Relaxed structures: MoN

A uniaxial stress strained MoN along [1-100]. Positive strain is tensile. The atoms and the rest of the lattice relaxed, so that the only stress is the imposed one.

MoN (P63/mmc), unstable to distortion according to a learned potential, relaxed in PBE (Quantum ESPRESSO):
{"group": "P6_3/mmc", "cell": {"a": 2.858, "c": 5.678}, "sites": [["Mo", "2a", 0, 0, 0], ["N", "2d", "1/3", "2/3", 0.75]]}

MoN (P63/mmc), -2% uniaxial strain along [1-100], relaxed in PBE (Quantum ESPRESSO):
{"group": "Cmcm", "cell": {"a": 2.874, "b": 4.852, "c": 5.704}, "sites": [["Mo", "4a", 0, 0, 0], ["N", "4c", 0, 0.3366, 0.25]]}

MoN (P63/mmc), -1% uniaxial strain along [1-100], relaxed in PBE (Quantum ESPRESSO):
{"group": "Cmcm", "cell": {"a": 2.866, "b": 4.901, "c": 5.691}, "sites": [["Mo", "4a", 0, 0, 0], ["N", "4c", 0, 0.335, 0.25]]}

MoN (P63/mmc), +1% uniaxial strain along [1-100], relaxed in PBE (Quantum ESPRESSO):
{"group": "Cmcm", "cell": {"a": 2.851, "b": 5.0, "c": 5.666}, "sites": [["Mo", "4a", 0, 0, 0], ["N", "4c", 0, 0.3317, 0.75]]}

MoN (P63/mmc), +2% uniaxial strain along [1-100], relaxed in PBE (Quantum ESPRESSO):
{"group": "Cmcm", "cell": {"a": 2.843, "b": 5.05, "c": 5.654}, "sites": [["Mo", "4a", 0, 0, 0], ["N", "4c", 0, 0.3302, 0.75]]}

MoN (P63/mmc), +2% uniaxial strain along [1-100], other dimensions held, relaxed in PBE (Quantum ESPRESSO):
{"group": "Cmcm", "cell": {"a": 2.858, "b": 5.05, "c": 5.678}, "sites": [["Mo", "4a", 0, 0, 0], ["N", "4c", 0, 0.3309, 0.75]]}
